Relaxed structures: LiAgPb2I6

Hydrostatic pressure was applied to LiAgPb2I6. The atoms and the lattice relaxed at each pressure.

LiAgPb2I6 (R3), relaxed in LDA (VASP):
{"group": "R3", "cell": {"a": 7.622, "c": 20.585}, "sites": [["Ag", "3a", 0, 0, 0.5103], ["I", "9b", 0.0017, 0.6256, 0.762], ["I", "9b", 0.0457, 0.3376, 0.5956], ["Li", "3a", 0, 0, 0.0097], ["Pb", "3a", 0, 0, 0.1961], ["Pb", "3a", 0, 0, 0.6949]]}

LiAgPb2I6 (R3), relaxed in r2SCAN+SOC (our DFT code):
{"group": "R3", "cell": {"a": 7.862, "c": 21.416}, "sites": [["Ag", "3a", 0, 0, 0.4922], ["I", "9b", 0.0362, 0.3347, 0.0693], ["I", "9b", 0.0374, 0.6978, 0.5697], ["Li", "3a", 0, 0, 0.9936], ["Pb", "3a", 0, 0, 0.307], ["Pb", "3a", 0, 0, 0.8063]]}

LiAgPb2I6 (R3), relaxed in HSE06 (VASP):
{"group": "R3", "cell": {"a": 7.897, "c": 21.326}, "sites": [["Ag", "3a", 0, 0, 0.4967], ["I", "9b", 0.0395, 0.3367, 0.0684], ["I", "9b", 0.0417, 0.696, 0.5692], ["Li", "3a", 0, 0, 0.9942], ["Pb", "3a", 0, 0, 0.3074], ["Pb", "3a", 0, 0, 0.805]]}

LiAgPb2I6 (R3), at 2 GPa, relaxed in r2SCAN (our DFT code):
{"group": "R3", "cell": {"a": 7.675, "c": 20.765}, "sites": [["Ag", "3a", 0, 0, 0.4887], ["I", "9b", 0.0089, 0.3775, 0.7372], ["I", "9b", 0.04, 0.7044, 0.5721], ["Li", "3a", 0, 0, 0.9897], ["Pb", "3a", 0, 0, 0.3057], ["Pb", "3a", 0, 0, 0.8039]]}

LiAgPb2I6 (R3), at 2 GPa, relaxed in PBEsol (our DFT code):
{"group": "R3", "cell": {"a": 7.562, "c": 20.275}, "sites": [["Ag", "3a", 0, 0, 0.4871], ["I", "9b", 0.0002, 0.6227, 0.2396], ["I", "9b", 0.0118, 0.3844, 0.7382], ["Li", "3a", 0, 0, 0.9879], ["Pb", "3a", 0, 0, 0.305], ["Pb", "3a", 0, 0, 0.8029]]}

LiAgPb2I6 (R3), at 2 GPa, relaxed in LDA (VASP):
{"group": "R3", "cell": {"a": 7.482, "c": 20.01}, "sites": [["Ag", "3a", 0, 0, 0.5135], ["I", "9b", 0.0466, 0.7114, 0.0935], ["I", "9b", 0.0539, 0.3474, 0.5949], ["Li", "3a", 0, 0, 0.0125], ["Pb", "3a", 0, 0, 0.1976], ["Pb", "3a", 0, 0, 0.6954]]}

LiAgPb2I6 (R3), at 2 GPa, relaxed in r2SCAN+SOC (our DFT code):
{"group": "R3", "cell": {"a": 7.664, "c": 20.794}, "sites": [["Ag", "3a", 0, 0, 0.5117], ["I", "9b", 0.0016, 0.6293, 0.7611], ["I", "9b", 0.0438, 0.3428, 0.596], ["Li", "3a", 0, 0, 0.0106], ["Pb", "3a", 0, 0, 0.196], ["Pb", "3a", 0, 0, 0.6943]]}

LiAgPb2I6 (R3), at 2 GPa, relaxed in HSE06 (VASP):
{"group": "R3", "cell": {"a": 7.678, "c": 20.706}, "sites": [["Ag", "3a", 0, 0, 0.4906], ["I", "9b", 0.0078, 0.3786, 0.7367], ["I", "9b", 0.0431, 0.7036, 0.5721], ["Li", "3a", 0, 0, 0.99], ["Pb", "3a", 0, 0, 0.3057], ["Pb", "3a", 0, 0, 0.8033]]}

LiAgPb2I6 (R3), at 4 GPa, relaxed in r2SCAN (our DFT code):
{"group": "R3", "cell": {"a": 7.557, "c": 20.207}, "sites": [["Ag", "3a", 0, 0, 0.4867], ["I", "9b", 0.0003, 0.6241, 0.2402], ["I", "9b", 0.0154, 0.3843, 0.738], ["Li", "3a", 0, 0, 0.9879], ["Pb", "3a", 0, 0, 0.3047], ["Pb", "3a", 0, 0, 0.8022]]}

LiAgPb2I6 (R3), at 4 GPa, relaxed in PBEsol (our DFT code):
{"group": "R3", "cell": {"a": 7.459, "c": 19.702}, "sites": [["Ag", "3a", 0, 0, 0.5152], ["I", "9b", 0.0493, 0.7129, 0.0923], ["I", "9b", 0.0579, 0.3524, 0.5944], ["Li", "3a", 0, 0, 0.0139], ["Pb", "3a", 0, 0, 0.1988], ["Pb", "3a", 0, 0, 0.696]]}

LiAgPb2I6 (R3), at 4 GPa, relaxed in LDA (VASP):
{"group": "R3", "cell": {"a": 7.394, "c": 19.47}, "sites": [["Ag", "3a", 0, 0, 0.4844], ["I", "9b", 0.0042, 0.6195, 0.2413], ["I", "9b", 0.0204, 0.3935, 0.7392], ["Li", "3a", 0, 0, 0.986], ["Pb", "3a", 0, 0, 0.3036], ["Pb", "3a", 0, 0, 0.8007]]}

LiAgPb2I6 (R3), at 4 GPa, relaxed in r2SCAN+SOC (our DFT code):
{"group": "R3", "cell": {"a": 7.544, "c": 20.245}, "sites": [["Ag", "3a", 0, 0, 0.4861], ["I", "9b", 0.0014, 0.6254, 0.2403], ["I", "9b", 0.0163, 0.3838, 0.7381], ["Li", "3a", 0, 0, 0.9874], ["Pb", "3a", 0, 0, 0.3048], ["Pb", "3a", 0, 0, 0.8025]]}

LiAgPb2I6 (R3), at 4 GPa, relaxed in HSE06 (VASP):
{"group": "R3", "cell": {"a": 7.551, "c": 20.128}, "sites": [["Ag", "3a", 0, 0, 0.4879], ["I", "9b", 0.0149, 0.3858, 0.7376], ["I", "9b", 0.0455, 0.7094, 0.5736], ["Li", "3a", 0, 0, 0.9881], ["Pb", "3a", 0, 0, 0.3045], ["Pb", "3a", 0, 0, 0.8016]]}

LiAgPb2I6 (R3), at 6 GPa, relaxed in r2SCAN (our DFT code):
{"group": "R3", "cell": {"a": 7.481, "c": 19.663}, "sites": [["Ag", "3a", 0, 0, 0.5145], ["I", "9b", 0.0472, 0.7125, 0.092], ["I", "9b", 0.0569, 0.3531, 0.5946], ["Li", "3a", 0, 0, 0.0131], ["Pb", "3a", 0, 0, 0.1999], ["Pb", "3a", 0, 0, 0.6968]]}

LiAgPb2I6 (R3), at 6 GPa, relaxed in PBEsol (our DFT code):
{"group": "R3", "cell": {"a": 7.397, "c": 19.125}, "sites": [["Ag", "3a", 0, 0, 0.5166], ["I", "9b", 0.0535, 0.7158, 0.0911], ["I", "9b", 0.0639, 0.3573, 0.5935], ["Li", "3a", 0, 0, 0.0148], ["Pb", "3a", 0, 0, 0.2012], ["Pb", "3a", 0, 0, 0.6975]]}

LiAgPb2I6 (R3), at 6 GPa, relaxed in LDA (VASP):
{"group": "R3", "cell": {"a": 7.343, "c": 18.916}, "sites": [["Ag", "3a", 0, 0, 0.4832], ["I", "9b", 0.0049, 0.6165, 0.2424], ["I", "9b", 0.0248, 0.399, 0.7401], ["Li", "3a", 0, 0, 0.9852], ["Pb", "3a", 0, 0, 0.302], ["Pb", "3a", 0, 0, 0.7982]]}

LiAgPb2I6 (R3), at 6 GPa, relaxed in r2SCAN+SOC (our DFT code):
{"group": "R3", "cell": {"a": 7.467, "c": 19.707}, "sites": [["Ag", "3a", 0, 0, 0.4848], ["I", "9b", 0.0028, 0.6224, 0.2415], ["I", "9b", 0.0208, 0.3896, 0.7389], ["Li", "3a", 0, 0, 0.9864], ["Pb", "3a", 0, 0, 0.3034], ["Pb", "3a", 0, 0, 0.8004]]}

LiAgPb2I6 (R3), at 6 GPa, relaxed in mBEEF (VASP):
{"group": "R3", "cell": {"a": 7.458, "c": 19.942}, "sites": [["Ag", "3a", 0, 0, 0.4861], ["I", "9b", 0.0193, 0.3858, 0.7379], ["I", "9b", 0.0417, 0.7082, 0.5741], ["Li", "3a", 0, 0, 0.9857], ["Pb", "3a", 0, 0, 0.3059], ["Pb", "3a", 0, 0, 0.8021]]}

LiAgPb2I6 (R3), at 6 GPa, relaxed in HSE06 (VASP):
{"group": "R3", "cell": {"a": 7.472, "c": 19.566}, "sites": [["Ag", "3a", 0, 0, 0.4865], ["I", "9b", 0.0196, 0.3918, 0.7385], ["I", "9b", 0.0484, 0.714, 0.5748], ["Li", "3a", 0, 0, 0.9871], ["Pb", "3a", 0, 0, 0.303], ["Pb", "3a", 0, 0, 0.7995]]}

LiAgPb2I6 (R3), at 8 GPa, relaxed in r2SCAN (our DFT code):
{"group": "R3", "cell": {"a": 7.438, "c": 19.088}, "sites": [["Ag", "3a", 0, 0, 0.5147], ["I", "9b", 0.0509, 0.7166, 0.091], ["I", "9b", 0.0628, 0.356, 0.5936], ["Li", "3a", 0, 0, 0.0134], ["Pb", "3a", 0, 0, 0.2032], ["Pb", "3a", 0, 0, 0.6989]]}

LiAgPb2I6 (R3), at 8 GPa, relaxed in PBEsol (our DFT code):
{"group": "R3", "cell": {"a": 7.367, "c": 18.512}, "sites": [["Ag", "3a", 0, 0, 0.4827], ["I", "9b", 0.0041, 0.6138, 0.2433], ["I", "9b", 0.0275, 0.403, 0.7411], ["Li", "3a", 0, 0, 0.9848], ["Pb", "3a", 0, 0, 0.3003], ["Pb", "3a", 0, 0, 0.7952]]}

LiAgPb2I6 (R3), at 8 GPa, relaxed in LDA (VASP):
{"group": "R3", "cell": {"a": 7.317, "c": 18.336}, "sites": [["Ag", "3a", 0, 0, 0.4826], ["I", "9b", 0.0044, 0.6129, 0.2434], ["I", "9b", 0.0281, 0.4044, 0.7412], ["Li", "3a", 0, 0, 0.9849], ["Pb", "3a", 0, 0, 0.2999], ["Pb", "3a", 0, 0, 0.7947]]}

LiAgPb2I6 (R3), at 8 GPa, relaxed in r2SCAN+SOC (our DFT code):
{"group": "R3", "cell": {"a": 7.422, "c": 19.144}, "sites": [["Ag", "3a", 0, 0, 0.4843], ["I", "9b", 0.0028, 0.6186, 0.2425], ["I", "9b", 0.0239, 0.3953, 0.7398], ["Li", "3a", 0, 0, 0.986], ["Pb", "3a", 0, 0, 0.3014], ["Pb", "3a", 0, 0, 0.7975]]}

LiAgPb2I6 (R3), at 8 GPa, relaxed in mBEEF (VASP):
{"group": "R3", "cell": {"a": 7.389, "c": 19.456}, "sites": [["Ag", "3a", 0, 0, 0.4849], ["I", "9b", 0.0009, 0.6217, 0.2416], ["I", "9b", 0.0224, 0.3907, 0.7386], ["Li", "3a", 0, 0, 0.9859], ["Pb", "3a", 0, 0, 0.3042], ["Pb", "3a", 0, 0, 0.8003]]}

LiAgPb2I6 (R3), at 8 GPa, relaxed in HSE06 (VASP):
{"group": "R3", "cell": {"a": 7.42, "c": 19.029}, "sites": [["Ag", "3a", 0, 0, 0.486], ["I", "9b", 0.0228, 0.3973, 0.7395], ["I", "9b", 0.0517, 0.7175, 0.5757], ["Li", "3a", 0, 0, 0.9867], ["Pb", "3a", 0, 0, 0.3012], ["Pb", "3a", 0, 0, 0.7967]]}
